Relaxed structures: TiS2

A uniaxial stress strained TiS2 along [0001]. Positive strain is tensile. The atoms and the rest of the lattice relaxed, so that the only stress is the imposed one.

TiS2 (P63/mmc), relaxed in rVV10 (our DFT code):
{"group": "P6_3/mmc", "cell": {"a": 3.374, "c": 11.961}, "sites": [["S", "4f", "1/3", "2/3", 0.624], ["Ti", "2c", "1/3", "2/3", 0.25]]}

TiS2 (P63/mmc), -0.5% uniaxial strain along [0001], relaxed in rVV10 (our DFT code):
{"group": "P6_3/mmc", "cell": {"a": 3.376, "c": 11.901}, "sites": [["S", "4f", "1/3", "2/3", 0.6235], ["Ti", "2c", "1/3", "2/3", 0.25]]}

TiS2 (P63/mmc), -0.5% uniaxial strain along [0001], relaxed in LDA (CP2K):
{"group": "P6_3/mmc", "cell": {"a": 3.271, "c": 11.373}, "sites": [["S", "4f", "1/3", "2/3", 0.6197], ["Ti", "2c", "1/3", "2/3", 0.25]]}

TiS2 (P63/mmc), -1% uniaxial strain along [0001], relaxed in rVV10 (our DFT code):
{"group": "P6_3/mmc", "cell": {"a": 3.378, "c": 11.841}, "sites": [["S", "4f", "1/3", "2/3", 0.623], ["Ti", "2c", "1/3", "2/3", 0.25]]}

TiS2 (P63/mmc), -1% uniaxial strain along [0001], relaxed in LDA (CP2K):
{"group": "P6_3/mmc", "cell": {"a": 3.274, "c": 11.316}, "sites": [["S", "4f", "1/3", "2/3", 0.6193], ["Ti", "2c", "1/3", "2/3", 0.25]]}

TiS2 (P63/mmc), -1.5% uniaxial strain along [0001], relaxed in rVV10 (our DFT code):
{"group": "P6_3/mmc", "cell": {"a": 3.379, "c": 11.782}, "sites": [["S", "4f", "1/3", "2/3", 0.6225], ["Ti", "2c", "1/3", "2/3", 0.25]]}

TiS2 (P63/mmc), -1.5% uniaxial strain along [0001], relaxed in LDA (Quantum ESPRESSO):
{"group": "P6_3/mmc", "cell": {"a": 3.28, "c": 11.256}, "sites": [["S", "4f", "1/3", "2/3", 0.619], ["Ti", "2c", "1/3", "2/3", 0.25]]}

TiS2 (P63/mmc), -1.5% uniaxial strain along [0001], relaxed in r2SCAN+rVV10 (VASP):
{"group": "P6_3/mmc", "cell": {"a": 3.339, "c": 12.009}, "sites": [["S", "4f", "1/3", "2/3", 0.6256], ["Ti", "2c", "1/3", "2/3", 0.25]]}

TiS2 (P63/mmc), -1.5% uniaxial strain along [0001], other dimensions held, relaxed in rVV10 (our DFT code):
{"group": "P6_3/mmc", "cell": {"a": 3.375, "c": 11.782}, "sites": [["S", "4f", "1/3", "2/3", 0.6225], ["Ti", "2c", "1/3", "2/3", 0.25]]}

TiS2 (P63/mmc), -1.5% uniaxial strain along [0001], other dimensions held, relaxed in LDA (CP2K):
{"group": "P6_3/mmc", "cell": {"a": 3.269, "c": 11.259}, "sites": [["S", "4f", "1/3", "2/3", 0.6188], ["Ti", "2c", "1/3", "2/3", 0.25]]}
